Computed properties of Nb2AsN (Pc)

This crystal was built from NbP (I41md) by replacing P by N, then replacing 50% of the N by As in an ordered pattern.

How was it computed?
r2SCAN: meta-GGA DFT (VASP), gave the structure
PBE: plane-wave DFT (VASP), relaxed for itself
PET-MAD-S 1.6: machine-learned potential, relaxed for itself

Computing times, on virtual CPUs of a shared server
Method | k-points | One run
r2SCAN (VASP) | 10×9×10 | not given
r2SCAN (GPAW) | 10×9×10 | 23 min on 8 CPUs
PBE (VASP) | 10×9×10 | not given
PET-MAD-S 1.6 | n/a | under 1 s on 1 CPU
One run is the wall time to compute the 8-atom cell from scratch, at fixed geometry with those k-points, plus any analysis of its bands, orbitals and charges, which differs between methods.

The density of states is a broadened average over interpolated bands, and can be 20% or more from the value at the Fermi level itself.

Where are the atoms?
Monoclinic, Pc (No. 7), with a = 4.426 Å, b = 5.050 Å, c = 5.892 Å, β = 110.7°
As 2a (0.902, 0.400, 0.320)
N 2a (0.425, 0.058, 0.818)
Nb 2a (0.493, 0.734, 0.035), 2a (0.015, 0.097, 0.996)

What is known of its stability?
At 0 K, PET-MAD-S 1.6 finds no imaginary vibration in a supercell of 64 atoms. Its r2SCAN energy of mixing from NbN and NbAs in the I41md structure is +394 meV/atom.

What does the calculation predict?
Property | Method and value
Formation energy (eV/atom) | r2SCAN gives −0.680, PBE gives −0.543, PET-MAD-S 1.6 gives −0.640
Volume per atom (Å³) | r2SCAN gives 15.40, PBE gives 15.50, PET-MAD-S 1.6 gives 15.34
Bulk modulus (GPa) | PET-MAD-S 1.6 gives 141
Density of states within 0.4 eV of E_F (states/eV per atom) | r2SCAN gives 0.32, PBE gives 0.37

It has no band gap in r2SCAN, and the states at the Fermi level are mainly Nb d.